Relaxed structures: MgSc2Ni

In MgSc2Ni, one Mg atom in 8 was replaced by Zn, Ag or Pb. All runs used one cell of 32 atoms, in which the atoms and the lattice relaxed.

MgSc2Ni (P4/mmm), relaxed in PBEsol:
{"group": "P4/mmm", "cell": {"a": 3.17, "c": 7.625}, "sites": [["Mg", "1c", 0.5, 0.5, 0], ["Ni", "1d", 0.5, 0.5, 0.5], ["Sc", "2g", 0, 0, 0.3044]]}

MgSc2Ni (P4/mmm), relaxed in HSE06:
{"group": "P4/mmm", "cell": {"a": 3.166, "c": 7.913}, "sites": [["Mg", "1c", 0.5, 0.5, 0], ["Ni", "1d", 0.5, 0.5, 0.5], ["Sc", "2g", 0, 0, 0.3065]]}

Zn substituting for Mg in MgSc2Ni (P4/mmm), 1 in 8, relaxed in r2SCAN:
{"group": "I4/mmm", "cell": {"a": 9.106, "c": 14.771}, "sites": [["Mg", "2b", 0, 0, 0.5], ["Mg", "4c", 0, 0.5, 0], ["Mg", "8h", 0.2489, 0.2489, 0], ["Ni", "4d", 0, 0.5, 0.25], ["Ni", "4e", 0, 0, 0.2555], ["Ni", "8f", 0.25, 0.25, 0.25], ["Sc", "16n", 0, 0.2444, 0.1469], ["Sc", "16n", 0, 0.2525, 0.3496], ["Zn", "2a", 0, 0, 0]]}

Zn substituting for Mg in MgSc2Ni (P4/mmm), 1 in 8, relaxed in PBEsol:
{"group": "I4/mmm", "cell": {"a": 9.029, "c": 14.66}, "sites": [["Mg", "2b", 0, 0, 0.5], ["Mg", "4c", 0, 0.5, 0], ["Mg", "8h", 0.2483, 0.2483, 0], ["Ni", "4d", 0, 0.5, 0.25], ["Ni", "4e", 0, 0, 0.255], ["Ni", "8f", 0.25, 0.25, 0.25], ["Sc", "16n", 0, 0.2447, 0.1472], ["Sc", "16n", 0, 0.2523, 0.3496], ["Zn", "2a", 0, 0, 0]]}

Zn substituting for Mg in MgSc2Ni (P4/mmm), 1 in 8, relaxed in HSE06:
{"group": "I4/mmm", "cell": {"a": 8.985, "c": 15.454}, "sites": [["Mg", "2b", 0, 0, 0.5], ["Mg", "4c", 0, 0.5, 0], ["Mg", "8h", 0.2446, 0.2446, 0], ["Ni", "4d", 0, 0.5, 0.25], ["Ni", "4e", 0, 0, 0.2599], ["Ni", "8f", 0.25, 0.25, 0.25], ["Sc", "16n", 0, 0.2452, 0.1512], ["Sc", "16n", 0, 0.2526, 0.3483], ["Zn", "2a", 0, 0, 0]]}

Ag substituting for Mg in MgSc2Ni (P4/mmm), 1 in 8, relaxed in r2SCAN:
{"group": "I4/mmm", "cell": {"a": 9.055, "c": 15.044}, "sites": [["Ag", "2a", 0, 0, 0], ["Mg", "2b", 0, 0, 0.5], ["Mg", "4c", 0, 0.5, 0], ["Mg", "8h", 0.2467, 0.2467, 0], ["Ni", "4d", 0, 0.5, 0.25], ["Ni", "4e", 0, 0, 0.2549], ["Ni", "8f", 0.25, 0.25, 0.25], ["Sc", "16n", 0, 0.2459, 0.1495], ["Sc", "16n", 0, 0.252, 0.3495]]}

Ag substituting for Mg in MgSc2Ni (P4/mmm), 1 in 8, relaxed in PBEsol:
{"group": "I4/mmm", "cell": {"a": 8.991, "c": 14.862}, "sites": [["Ag", "2a", 0, 0, 0], ["Mg", "2b", 0, 0, 0.5], ["Mg", "4c", 0, 0.5, 0], ["Mg", "8h", 0.246, 0.246, 0], ["Ni", "4d", 0, 0.5, 0.25], ["Ni", "4e", 0, 0, 0.2553], ["Ni", "8f", 0.25, 0.25, 0.25], ["Sc", "16n", 0, 0.2458, 0.1495], ["Sc", "16n", 0, 0.252, 0.3499]]}

Ag substituting for Mg in MgSc2Ni (P4/mmm), 1 in 8, relaxed in HSE06:
{"group": "I4/mmm", "cell": {"a": 9.003, "c": 15.393}, "sites": [["Ag", "2a", 0, 0, 0], ["Mg", "2b", 0, 0, 0.5], ["Mg", "4c", 0, 0.5, 0], ["Mg", "8h", 0.2455, 0.2455, 0], ["Ni", "4d", 0, 0.5, 0.25], ["Ni", "4e", 0, 0, 0.2542], ["Ni", "8f", 0.25, 0.25, 0.25], ["Sc", "16n", 0, 0.2469, 0.1511], ["Sc", "16n", 0, 0.2517, 0.3484]]}

Pb substituting for Mg in MgSc2Ni (P4/mmm), 1 in 8, relaxed in r2SCAN:
{"group": "I4/mmm", "cell": {"a": 9.096, "c": 15.074}, "sites": [["Mg", "2b", 0, 0, 0.5], ["Mg", "4c", 0, 0.5, 0], ["Mg", "8h", 0.2496, 0.2496, 0], ["Ni", "4d", 0, 0.5, 0.25], ["Ni", "4e", 0, 0, 0.266], ["Ni", "8f", 0.25, 0.25, 0.25], ["Pb", "2a", 0, 0, 0], ["Sc", "16n", 0, 0.2471, 0.1519], ["Sc", "16n", 0, 0.253, 0.3508]]}

Pb substituting for Mg in MgSc2Ni (P4/mmm), 1 in 8, relaxed in PBEsol:
{"group": "I4/mmm", "cell": {"a": 9.025, "c": 14.935}, "sites": [["Mg", "2b", 0, 0, 0.5], ["Mg", "4c", 0, 0.5, 0], ["Mg", "8h", 0.2499, 0.2499, 0], ["Ni", "4d", 0, 0.5, 0.25], ["Ni", "4e", 0, 0, 0.2645], ["Ni", "8f", 0.25, 0.25, 0.25], ["Pb", "2a", 0, 0, 0], ["Sc", "16n", 0, 0.2475, 0.1517], ["Sc", "16n", 0, 0.2526, 0.3507]]}

Pb substituting for Mg in MgSc2Ni (P4/mmm), 1 in 8, relaxed in HSE06:
{"group": "I4/mmm", "cell": {"a": 9.11, "c": 15.104}, "sites": [["Mg", "2b", 0, 0, 0.5], ["Mg", "4c", 0, 0.5, 0], ["Mg", "8h", 0.2492, 0.2492, 0], ["Ni", "4d", 0, 0.5, 0.25], ["Ni", "4e", 0, 0, 0.268], ["Ni", "8f", 0.25, 0.25, 0.25], ["Pb", "2a", 0, 0, 0], ["Sc", "16n", 0, 0.2474, 0.1519], ["Sc", "16n", 0, 0.2531, 0.3506]]}
